BAl3N2P2 (Pm)

BAl3N2P2 was derived from GaAl3N2P2 (Pm; itself made from AlN by substitution) by replacing Ga by B.

How was it computed?
PBE: plane-wave DFT (VASP), gave the structure
G0W0@PBE: many-body GW (VASP), at the PBE geometry
PET-OMat-S: machine-learned potential, relaxed for itself

Computing times, on virtual CPUs of a shared server
Method | k-points | One run
PBE (VASP) | 4×7×4 | not given
r2SCAN (GPAW) | 4×7×4 | 3 min on 2 CPUs
HSE06@PBE (GPAW) | 2×4×2 | 36 s on 2 CPUs
G0W0@PBE (VASP) | 2×3×2 | not given
PET-OMat-S | n/a | under 1 s on 1 CPU
One run is the wall time to compute the 8-atom cell from scratch, at fixed geometry with those k-points, plus any analysis of its bands, orbitals and charges, which differs between methods.

The G0W0@PBE gap is rough, as its k-mesh is coarse. The formation energy's elemental references include orthorhombic P.

What does the calculation predict?
Property | Method and value
Band gap (eV) | PBE gives 0.61, G0W0@PBE gives 1.49
Formation energy (eV/atom) | PBE gives −0.667, PET-OMat-S gives −0.702
Volume per atom (Å³) | PBE gives 13.30, PET-OMat-S gives 13.28
Bulk modulus (GPa) | PBE gives 136, PET-OMat-S gives 134
Harmonic-mean electron mass (m_e) | PBE gives 0.369
Harmonic-mean hole mass (m_e) | PBE gives 0.42

In PBE the gap is indirect; the valence edge is mainly P p.

What is known of its stability?
At 0 K, PBE finds no imaginary vibration at the zone centre.

Where are the atoms?
Monoclinic, Pm (No. 6), with a = 5.344 Å, b = 3.377 Å, c = 5.903 Å, β = 93.0°
N 1b (0.164, 1/2, 0.851), 1b (0.596, 1/2, 0.121)
Al 1b (0.955, 1/2, 0.108), 1a (0.536, 0, 0.286), 1a (0.058, 0, 0.717)
P 1a (0.103, 0, 0.333), 1a (0.605, 0, 0.708)
B 1b (0.463, 1/2, 0.876)

Al has 2 N at 1.93 to 1.98 and 2 P at 2.27 to 2.50 Å; B has 2 N at 1.58 to 1.60 and 2 P at 2.12 Å.